Relaxed structures: Al3Ge2

In Al3Ge2, every Al atom was replaced by Li, Zn, Ga or Sn. Each began in the structure of Al3Ge2, and the atoms and the lattice relaxed within its symmetry.

Al3Ge2 (P4/mbm), unstable to distortion according to a learned potential, relaxed in PBE (VASP):
{"group": "P4/mbm", "cell": {"a": 7.732, "c": 3.037}, "sites": [["Al", "2a", 0, 0, 0], ["Al", "4h", 0.1391, 0.6391, 0.5], ["Ge", "4g", 0.1574, 0.3426, 0]]}

Al3Ge2 (P4/mbm), unstable to distortion according to a learned potential, relaxed in TPSS (VASP):
{"group": "P4/mbm", "cell": {"a": 7.676, "c": 3.018}, "sites": [["Al", "2a", 0, 0, 0], ["Al", "4h", 0.14, 0.64, 0.5], ["Ge", "4g", 0.1564, 0.3436, 0]]}

Li3Ge2 (P4/mbm), unstable to distortion according to a learned potential, relaxed in PBE (VASP):
{"group": "P4/mbm", "cell": {"a": 7.434, "c": 3.039}, "sites": [["Ge", "4g", 0.1201, 0.3799, 0], ["Li", "2a", 0, 0, 0], ["Li", "4h", 0.1798, 0.6798, 0.5]]}

Ga3Ge2 (P4/mbm), unstable to distortion according to a learned potential, relaxed in PBE (VASP):
{"group": "P4/mbm", "cell": {"a": 7.971, "c": 3.108}, "sites": [["Ga", "2a", 0, 0, 0], ["Ga", "4h", 0.1436, 0.6436, 0.5], ["Ge", "4g", 0.1527, 0.3473, 0]]}

Sn3Ge2 (P4/mbm), relaxed in TPSS (VASP):
{"group": "P4/mbm", "cell": {"a": 7.999, "c": 3.759}, "sites": [["Ge", "4g", 0.1347, 0.3653, 0], ["Sn", "2a", 0, 0, 0], ["Sn", "4h", 0.1569, 0.6569, 0.5]]}

Ga3Ge2 (P4/mbm), held on the lattice of Al3Ge2, relaxed in PBE (VASP):
{"group": "P4/mbm", "cell": {"a": 7.732, "c": 3.038}, "sites": [["Ga", "2a", 0, 0, 0], ["Ga", "4h", 0.1448, 0.6448, 0.5], ["Ge", "4g", 0.1529, 0.3471, 0]]}
